Relaxed structures: MgSc2V2Cd

Biaxial strain was applied to MgSc2V2Cd in the (001) plane. Positive strain is tensile. Indices refer to the conventional cell of the ordered crystal (Cmmm). The atoms and the rest of the lattice relaxed, so that the only stress is the imposed one.

MgSc2V2Cd (Cmmm), relaxed in PBE (VASP):
{"group": "Cmmm", "cell": {"a": 3.845, "b": 14.214, "c": 4.276}, "sites": [["Cd", "2a", 0, 0, 0], ["Mg", "2c", 0, 0.5, 0.5], ["Sc", "4j", 0, 0.1695, 0.5], ["V", "4i", 0, 0.3099, 0]]}

MgSc2V2Cd (Cmmm), +0.8% biaxial strain in the (001) plane, relaxed in PBEsol (Quantum ESPRESSO):
{"group": "Cmmm", "cell": {"a": 3.821, "b": 14.11, "c": 4.173}, "sites": [["Cd", "2a", 0, 0, 0], ["Mg", "2c", 0, 0.5, 0.5], ["Sc", "4j", 0, 0.1693, 0.5], ["V", "4i", 0, 0.3101, 0]]}

MgSc2V2Cd (Cmmm), +0.8% biaxial strain in the (001) plane, relaxed in PBE (VASP):
{"group": "Cmmm", "cell": {"a": 3.877, "b": 14.328, "c": 4.235}, "sites": [["Cd", "2a", 0, 0, 0], ["Mg", "2c", 0, 0.5, 0.5], ["Sc", "4j", 0, 0.1694, 0.5], ["V", "4i", 0, 0.3093, 0]]}

MgSc2V2Cd (Cmmm), +1.6% biaxial strain in the (001) plane, relaxed in PBEsol (Quantum ESPRESSO):
{"group": "Cmmm", "cell": {"a": 3.851, "b": 14.222, "c": 4.131}, "sites": [["Cd", "2a", 0, 0, 0], ["Mg", "2c", 0, 0.5, 0.5], ["Sc", "4j", 0, 0.1691, 0.5], ["V", "4i", 0, 0.3094, 0]]}

MgSc2V2Cd (Cmmm), +1.6% biaxial strain in the (001) plane, relaxed in PBE (VASP):
{"group": "Cmmm", "cell": {"a": 3.908, "b": 14.442, "c": 4.194}, "sites": [["Cd", "2a", 0, 0, 0], ["Mg", "2c", 0, 0.5, 0.5], ["Sc", "4j", 0, 0.1692, 0.5], ["V", "4i", 0, 0.3086, 0]]}

MgSc2V2Cd (Cmmm), +2.4% biaxial strain in the (001) plane, relaxed in PBEsol (Quantum ESPRESSO):
{"group": "Cmmm", "cell": {"a": 3.881, "b": 14.334, "c": 4.088}, "sites": [["Cd", "2a", 0, 0, 0], ["Mg", "2c", 0, 0.5, 0.5], ["Sc", "4j", 0, 0.1688, 0.5], ["V", "4i", 0, 0.3087, 0]]}

MgSc2V2Cd (Cmmm), +2.4% biaxial strain in the (001) plane, relaxed in PBE (VASP):
{"group": "Cmmm", "cell": {"a": 3.939, "b": 14.555, "c": 4.15}, "sites": [["Cd", "2a", 0, 0, 0], ["Mg", "2c", 0, 0.5, 0.5], ["Sc", "4j", 0, 0.1689, 0.5], ["V", "4i", 0, 0.3079, 0]]}

MgSc2V2Cd (Cmmm), +2.4% biaxial strain in the (001) plane, other dimensions held, relaxed in PBEsol (Quantum ESPRESSO):
{"group": "Cmmm", "cell": {"a": 3.881, "b": 14.334, "c": 4.213}, "sites": [["Cd", "2a", 0, 0, 0], ["Mg", "2c", 0, 0.5, 0.5], ["Sc", "4j", 0, 0.1699, 0.5], ["V", "4i", 0, 0.3083, 0]]}

MgSc2V2Cd (Cmmm), +2.4% biaxial strain in the (001) plane, other dimensions held, relaxed in PBE (VASP):
{"group": "Cmmm", "cell": {"a": 3.939, "b": 14.555, "c": 4.275}, "sites": [["Cd", "2a", 0, 0, 0], ["Mg", "2c", 0, 0.5, 0.5], ["Sc", "4j", 0, 0.1701, 0.5], ["V", "4i", 0, 0.3075, 0]]}
